Relaxed structures: Ta3NbS8

One point defect at a time was put into Ta3NbS8: Ta vacancy (site 1 of 3); Ta vacancy (site 3 of 3); N interstitial. The perfect cell has 24 atoms. Its lattice was held, and the atoms relaxed.

A neutral Ta vacancy (site 1 of 3) in Ta3NbS8 (Pmm2), 24-atom cell, relaxed in PBE+D3(BJ) (VASP):
{"group": "Amm2", "cell": {"a": 11.691, "b": 6.598, "c": 11.446}, "sites": [["Nb", "4d", 0, 0.2404, 0.2521], ["S", "4c", 0.1309, 0, 0.6661], ["S", "4c", 0.1341, 0, 0.171], ["S", "4c", 0.363, 0, 0.333], ["S", "4c", 0.3667, 0, 0.8322], ["S", "8f", 0.1323, 0.2456, 0.4154], ["S", "8f", 0.3669, 0.2488, 0.5834], ["Ta", "2a", 0, 0, 0.4944], ["Ta", "2b", 0.5, 0, 0.4959], ["Ta", "2b", 0.5, 0, 0.9994], ["Ta", "4e", 0.5, 0.2448, 0.2516]]}

A neutral Ta vacancy (site 3 of 3) in Ta3NbS8 (Pmm2), 24-atom cell, relaxed in PBE+D3(BJ) (VASP):
{"group": "Amm2", "cell": {"a": 11.691, "b": 6.598, "c": 11.446}, "sites": [["Nb", "2a", 0, 0, 0.0028], ["Nb", "2a", 0, 0, 0.4991], ["S", "4c", 0.1324, 0, 0.6682], ["S", "4c", 0.1362, 0, 0.1675], ["S", "4c", 0.3671, 0, 0.3297], ["S", "4c", 0.3694, 0, 0.8329], ["S", "8f", 0.1337, 0.2489, 0.9167], ["S", "8f", 0.367, 0.2455, 0.0843], ["Ta", "2b", 0.5, 0, 0.0054], ["Ta", "4d", 0, 0.2447, 0.2503], ["Ta", "4e", 0.5, 0.2411, 0.2463]]}

A neutral N interstitial in Ta3NbS8 (Pmm2), 24-atom cell, relaxed in PBE+D3(BJ) (VASP):
25
Lattice="6.5976 0 0 -3.2988 0 -5.723 0 11.6913 0" pbc="T T T"
Ta 0 11.439 -5.57
Ta 3.299 11.675 -5.623
S -1.57 1.494 -4.811
S 1.57 1.494 -4.811
S -1.728 10.066 -4.596
S 1.728 10.066 -4.596
S 0 4.288 -3.892
S 3.299 4.374 -3.924
S 3.299 7.379 -3.882
S 0 7.458 -3.885
Ta -1.596 5.879 -2.912
Ta 1.596 5.879 -2.912
Nb 1.782 0.104 -2.78
Nb 4.816 0.104 -2.78
S 3.299 2.15 -2.433
S 3.299 9.984 -1.863
S 0 1.587 -1.789
S 0 10.253 -1.843
N 3.299 0.908 -1.418
S 1.672 4.308 -1.015
S 4.926 4.308 -1.015
S 1.663 7.455 -1.022
S 4.934 7.455 -1.022
Ta 0 5.893 -0.141
Ta 3.299 5.885 -0.053
